Tl2PbI3Cl (Cm)

This crystal was built from Tl2PbI4 (C2/m) by replacing 25% of the I by Cl in an ordered pattern.

Method
Structure relaxed by PBEsol in our DFT code. Relaxed separately: the hybrid HSE06 (our DFT code) and the machine-learned potential SevenNet-0.

Computing times, on virtual CPUs of a shared AMD EPYC server
Method | k-points | One run
PBEsol (our DFT code) | 5×5×3 | 44 s on 1 CPU
MVS (VASP) | 5×5×3 | not given
r2SCAN (VASP) | 5×5×3 | not given
DD-RSH-CAM (VASP) | 3×3×2 | not given
HSE06 (our DFT code) | 4×4×2 | 1.7 min on 2 CPUs
SevenNet-0 | n/a | under 1 s on 1 CPU
One run is the wall time to compute the 7-atom cell from scratch, at fixed geometry with those k-points, plus any analysis of its bands, orbitals and charges, which differs between methods. One run of DD-RSH-CAM (VASP) leaves out the run for its permittivity. Semilocal runs correct the energies, forces and stresses of HSE06 (our DFT code) for a coarse k-mesh, and a single run's time leaves them out.

Spin-orbit coupling is left out of the properties listed below, though the crystal holds I, Pb and Tl. The formation energy's elemental references include the I2 molecule. The HSE06 k-mesh is coarse, which can put its gap about 0.05 eV off.

Structure
The crystal is monoclinic (Cm). Its primitive cell in POSCAR format:
Tl2PbI3Cl
1.0
0 0 -4.5806
-6.6784 -4.8327 2.2903
-0.9248 8.888 0
Cl I Tl Pb
1 3 2 1
Direct
0.8721 0.7441 0.6061
0.1065 0.2129 0.3821
0.6442 0.2884 0.0072
0.3674 0.7347 0.9984
0.713 0.4259 0.6888
0.2991 0.5983 0.3425
0.9978 0.9956 0.9748

Stability
At 0 K, PBEsol finds a vibration that is very soft or unstable, though r2SCAN in the program VASP finds no imaginary vibration at the zone centre.

Properties
Property | Method and value
Band gap (eV) | PBEsol gives 2.11, HSE06 gives 3.03
Formation energy (eV/atom) | PBEsol gives −0.826, HSE06 gives −0.879, SevenNet-0 gives −0.894
Volume per atom (Å³) | PBEsol gives 41.77, HSE06 gives 45.99, SevenNet-0 gives 46.22
Bulk modulus (GPa) | PBEsol gives 11, SevenNet-0 gives 10
Harmonic-mean electron mass (m_e) | PBEsol gives 0.456, HSE06 gives 0.501
Harmonic-mean hole mass (m_e) | PBEsol gives 1.03

In PBEsol the gap is indirect; the valence edge is mainly I p and Tl s; the conduction edge is mainly Pb p and Tl p. Local-orbital LDA in the program CP2K has no result, as its relaxation didn't settle in 14 steps.